Relaxed structures: B4PAsSb2

Biaxial strain was applied to B4PAsSb2 in the (001) plane. Positive strain is tensile. The atoms and the rest of the lattice relaxed, so that the only stress is the imposed one.

B4PAsSb2 (I-42m), -1.5% biaxial strain in the (001) plane, relaxed in r2SCAN (VASP):
{"group": "I-42m", "cell": {"a": 4.872, "c": 10.048}, "sites": [["As", "2a", 0, 0, 0], ["B", "8i", 0.2387, 0.2387, 0.389], ["P", "2b", 0, 0, 0.5], ["Sb", "4d", 0, 0.5, 0.25]]}

B4PAsSb2 (I-42m), -1.5% biaxial strain in the (001) plane, relaxed in PBEsol (Quantum ESPRESSO):
{"group": "I-42m", "cell": {"a": 4.849, "c": 10.005}, "sites": [["As", "2a", 0, 0, 0], ["B", "8i", 0.2391, 0.2391, 0.3891], ["P", "2b", 0, 0, 0.5], ["Sb", "4d", 0, 0.5, 0.25]]}

B4PAsSb2 (I-42m), -1.5% biaxial strain in the (001) plane, relaxed in LDA (VASP):
{"group": "I-42m", "cell": {"a": 4.828, "c": 9.969}, "sites": [["As", "2a", 0, 0, 0], ["B", "8i", 0.239, 0.239, 0.3894], ["P", "2b", 0, 0, 0.5], ["Sb", "4d", 0, 0.5, 0.25]]}

B4PAsSb2 (I-42m), -1.5% biaxial strain in the (001) plane, relaxed in TM (VASP):
{"group": "I-42m", "cell": {"a": 4.835, "c": 9.999}, "sites": [["As", "2a", 0, 0, 0], ["B", "8i", 0.2384, 0.2384, 0.3897], ["P", "2b", 0, 0, 0.5], ["Sb", "4d", 0, 0.5, 0.25]]}

B4PAsSb2 (I-42m), +1.5% biaxial strain in the (001) plane, relaxed in r2SCAN (VASP):
{"group": "I-42m", "cell": {"a": 5.021, "c": 9.897}, "sites": [["As", "2a", 0, 0, 0], ["B", "8i", 0.2382, 0.2382, 0.3883], ["P", "2b", 0, 0, 0.5], ["Sb", "4d", 0, 0.5, 0.25]]}

B4PAsSb2 (I-42m), +1.5% biaxial strain in the (001) plane, relaxed in PBEsol (Quantum ESPRESSO):
{"group": "I-42m", "cell": {"a": 4.997, "c": 9.838}, "sites": [["As", "2a", 0, 0, 0], ["B", "8i", 0.2387, 0.2387, 0.3885], ["P", "2b", 0, 0, 0.5], ["Sb", "4d", 0, 0.5, 0.25]]}

B4PAsSb2 (I-42m), +1.5% biaxial strain in the (001) plane, relaxed in LDA (VASP):
{"group": "I-42m", "cell": {"a": 4.975, "c": 9.797}, "sites": [["As", "2a", 0, 0, 0], ["B", "8i", 0.2386, 0.2386, 0.3888], ["P", "2b", 0, 0, 0.5], ["Sb", "4d", 0, 0.5, 0.25]]}

B4PAsSb2 (I-42m), +1.5% biaxial strain in the (001) plane, relaxed in TM (VASP):
{"group": "I-42m", "cell": {"a": 4.982, "c": 9.82}, "sites": [["As", "2a", 0, 0, 0], ["B", "8i", 0.238, 0.238, 0.389], ["P", "2b", 0, 0, 0.5], ["Sb", "4d", 0, 0.5, 0.25]]}

B4PAsSb2 (I-42m), +3% biaxial strain in the (001) plane, relaxed in r2SCAN (VASP):
{"group": "I-42m", "cell": {"a": 5.095, "c": 9.82}, "sites": [["As", "2a", 0, 0, 0], ["B", "8i", 0.2378, 0.2378, 0.3878], ["P", "2b", 0, 0, 0.5], ["Sb", "4d", 0, 0.5, 0.25]]}

B4PAsSb2 (I-42m), +3% biaxial strain in the (001) plane, relaxed in PBEsol (Quantum ESPRESSO):
{"group": "I-42m", "cell": {"a": 5.071, "c": 9.751}, "sites": [["As", "2a", 0, 0, 0], ["B", "8i", 0.2384, 0.2384, 0.3881], ["P", "2b", 0, 0, 0.5], ["Sb", "4d", 0, 0.5, 0.25]]}

B4PAsSb2 (I-42m), +3% biaxial strain in the (001) plane, relaxed in LDA (VASP):
{"group": "I-42m", "cell": {"a": 5.049, "c": 9.707}, "sites": [["As", "2a", 0, 0, 0], ["B", "8i", 0.2383, 0.2383, 0.3885], ["P", "2b", 0, 0, 0.5], ["Sb", "4d", 0, 0.5, 0.25]]}

B4PAsSb2 (I-42m), +3% biaxial strain in the (001) plane, relaxed in TM (VASP):
{"group": "I-42m", "cell": {"a": 5.056, "c": 9.726}, "sites": [["As", "2a", 0, 0, 0], ["B", "8i", 0.2378, 0.2378, 0.3887], ["P", "2b", 0, 0, 0.5], ["Sb", "4d", 0, 0.5, 0.25]]}

B4PAsSb2 (I-42m), +3% biaxial strain in the (001) plane, other dimensions held, relaxed in r2SCAN (VASP):
{"group": "I-42m", "cell": {"a": 5.095, "c": 9.973}, "sites": [["As", "2a", 0, 0, 0], ["B", "8i", 0.2378, 0.2378, 0.3877], ["P", "2b", 0, 0, 0.5], ["Sb", "4d", 0, 0.5, 0.25]]}

B4PAsSb2 (I-42m), +3% biaxial strain in the (001) plane, other dimensions held, relaxed in PBEsol (Quantum ESPRESSO):
{"group": "I-42m", "cell": {"a": 5.071, "c": 9.922}, "sites": [["As", "2a", 0, 0, 0], ["B", "8i", 0.2383, 0.2383, 0.388], ["P", "2b", 0, 0, 0.5], ["Sb", "4d", 0, 0.5, 0.25]]}

B4PAsSb2 (I-42m), +3% biaxial strain in the (001) plane, other dimensions held, relaxed in LDA (VASP):
{"group": "I-42m", "cell": {"a": 5.049, "c": 9.884}, "sites": [["As", "2a", 0, 0, 0], ["B", "8i", 0.2383, 0.2383, 0.3883], ["P", "2b", 0, 0, 0.5], ["Sb", "4d", 0, 0.5, 0.25]]}

B4PAsSb2 (I-42m), +3% biaxial strain in the (001) plane, other dimensions held, relaxed in TM (VASP):
{"group": "I-42m", "cell": {"a": 5.056, "c": 9.911}, "sites": [["As", "2a", 0, 0, 0], ["B", "8i", 0.2377, 0.2377, 0.3885], ["P", "2b", 0, 0, 0.5], ["Sb", "4d", 0, 0.5, 0.25]]}
